Relaxed structures: ZrOSe

One point defect at a time was put into ZrOSe: Se vacancy; Zr vacancy; H interstitial. The perfect cell has 24 atoms. Its lattice was held, and the atoms relaxed.

A neutral Se vacancy in ZrOSe (P4/nmm), 24-atom cell, relaxed in r2SCAN (VASP):
{"group": "I4mm", "cell": {"a": 7.35, "c": 13.352}, "sites": [["O", "8d", 0, 0.247, 0.5], ["O", "8d", 0, 0.2516, 0.9996], ["Se", "2a", 0, 0, 0.814], ["Se", "4b", 0, 0.5, 0.3156], ["Se", "8c", 0.2397, 0.2397, 0.1879], ["Zr", "2a", 0, 0, 0.086], ["Zr", "2a", 0, 0, 0.5905], ["Zr", "4b", 0, 0.5, 0.0927], ["Zr", "8c", 0.2494, 0.2494, 0.4074]]}

A neutral Se vacancy in ZrOSe (P4/nmm), 24-atom cell, relaxed in PBEsol (VASP):
{"group": "I4mm", "cell": {"a": 7.299, "c": 13.18}, "sites": [["O", "8d", 0, 0.2469, 0.4988], ["O", "8d", 0, 0.2508, 0.9999], ["Se", "2a", 0, 0, 0.8126], ["Se", "4b", 0, 0.5, 0.3136], ["Se", "8c", 0.2412, 0.2412, 0.1892], ["Zr", "2a", 0, 0, 0.0902], ["Zr", "2a", 0, 0, 0.5919], ["Zr", "4b", 0, 0.5, 0.0924], ["Zr", "8c", 0.2497, 0.2497, 0.9071]]}

A neutral Zr vacancy in ZrOSe (P4/nmm), 24-atom cell, relaxed in r2SCAN (VASP):
{"group": "I4mm", "cell": {"a": 7.35, "c": 13.352}, "sites": [["O", "8d", 0, 0.2448, 0.5033], ["O", "8d", 0, 0.274, 0.9896], ["Se", "2a", 0, 0, 0.3197], ["Se", "2a", 0, 0, 0.8129], ["Se", "4b", 0, 0.5, 0.3049], ["Se", "8c", 0.2483, 0.2483, 0.6877], ["Zr", "2a", 0, 0, 0.5997], ["Zr", "4b", 0, 0.5, 0.0883], ["Zr", "8c", 0.2496, 0.2496, 0.4166]]}

A neutral Zr vacancy in ZrOSe (P4/nmm), 24-atom cell, relaxed in PBEsol (VASP):
{"group": "I4mm", "cell": {"a": 7.299, "c": 13.18}, "sites": [["O", "8d", 0, 0.2446, 0.503], ["O", "8d", 0, 0.272, 0.9905], ["Se", "2a", 0, 0, 0.3159], ["Se", "2a", 0, 0, 0.8108], ["Se", "4b", 0, 0.5, 0.3048], ["Se", "8c", 0.2488, 0.2488, 0.6902], ["Zr", "2a", 0, 0, 0.5988], ["Zr", "4b", 0, 0.5, 0.0885], ["Zr", "8c", 0.2499, 0.2499, 0.4152]]}

A neutral H interstitial in ZrOSe (P4/nmm), 24-atom cell, relaxed in r2SCAN (VASP):
25
Lattice="0 7.3499 0 -7.3499 0 0 3.6749 3.6749 6.6758" pbc="T T T"
O -5.512 5.586 0.012
O -1.837 5.586 0.003
Zr -5.512 3.733 1.208
Zr -1.837 3.753 1.231
Zr -5.512 7.439 1.208
Zr -1.837 7.419 1.231
Se -3.646 1.911 2.448
Se -0.029 1.911 2.448
Se -3.691 5.586 2.466
Se 0.016 5.586 2.466
Se 1.837 3.611 4.172
Se -1.837 3.757 4.211
Se -1.837 7.414 4.211
Se 1.837 7.561 4.172
H 1.837 5.586 4.396
Zr -3.699 5.586 5.422
Zr 0.024 5.586 5.422
Zr -3.664 9.261 5.444
Zr -0.011 9.261 5.444
O 0.003 3.751 6.673
O 3.672 3.751 6.673
O -1.837 5.586 6.675
O 1.837 5.586 6.669
O 0.003 7.42 6.673
O 3.672 7.42 6.673

A neutral H interstitial in ZrOSe (P4/nmm), 24-atom cell, relaxed in PBEsol (VASP):
25
Lattice="0 7.2989 0 -7.2989 0 0 3.6494 3.6494 6.59" pbc="T T T"
O -3.648 0.076 0
O -0.001 0.076 0
O -3.648 3.719 0
O -0.001 3.719 0
O -5.474 5.547 0.014
Zr -5.474 3.709 1.208
Zr -1.825 3.727 1.222
Zr -5.474 7.386 1.208
Zr -1.825 7.367 1.222
Se -3.623 1.898 2.444
Se -0.026 1.898 2.444
Se -3.661 5.547 2.455
Se 0.012 5.547 2.455
Se 1.825 3.595 4.099
Se -1.825 3.731 4.134
Se -1.825 7.363 4.134
Se 1.825 7.499 4.099
H 1.825 5.547 4.302
Zr -3.667 5.547 5.348
Zr 0.017 5.547 5.348
Zr -3.637 9.197 5.366
Zr -0.012 9.197 5.366
O -1.825 5.547 6.589
O 1.825 5.547 6.581
O 1.825 9.197 6.586
